Relaxed structures: Sr2HfTiO6

In Sr2HfTiO6, one Sr atom in 6 was replaced by K or Pb. All runs used one cell of 30 atoms, in which the atoms and the lattice relaxed.

K substituting for Sr in Sr2HfTiO6 (I4/m), 1 in 6, relaxed in PBE (Quantum ESPRESSO):
{"group": "I-4", "cell": {"a": 5.701, "c": 24.337}, "sites": [["Hf", "2b", 0, 0, 0.5], ["Hf", "4e", 0, 0, 0.1675], ["K", "2d", 0, 0.5, 0.75], ["O", "4e", 0, 0, 0.0808], ["O", "4e", 0, 0, 0.2526], ["O", "4e", 0, 0, 0.4153], ["O", "8g", 0.2031, 0.2836, 0.9998], ["O", "8g", 0.2196, 0.2676, 0.3347], ["O", "8g", 0.2275, 0.2592, 0.6629], ["Sr", "2c", 0, 0.5, 0.25], ["Sr", "4f", 0, 0.5, 0.0845], ["Sr", "4f", 0, 0.5, 0.5845], ["Ti", "2a", 0, 0, 0], ["Ti", "4e", 0, 0, 0.3326]]}

Pb substituting for Sr in Sr2HfTiO6 (I4/m), 1 in 6, relaxed in PBE (Quantum ESPRESSO):
{"group": "I-4", "cell": {"a": 5.678, "c": 24.419}, "sites": [["Hf", "2b", 0, 0, 0.5], ["Hf", "4e", 0, 0, 0.1667], ["O", "4e", 0, 0, 0.0812], ["O", "4e", 0, 0, 0.2522], ["O", "4e", 0, 0, 0.4148], ["O", "8g", 0.2012, 0.2856, 0.334], ["O", "8g", 0.2023, 0.2846, 0], ["O", "8g", 0.2038, 0.2826, 0.6653], ["Pb", "2d", 0, 0.5, 0.75], ["Sr", "2c", 0, 0.5, 0.25], ["Sr", "4f", 0, 0.5, 0.0832], ["Sr", "4f", 0, 0.5, 0.583], ["Ti", "2a", 0, 0, 0], ["Ti", "4e", 0, 0, 0.3339]]}
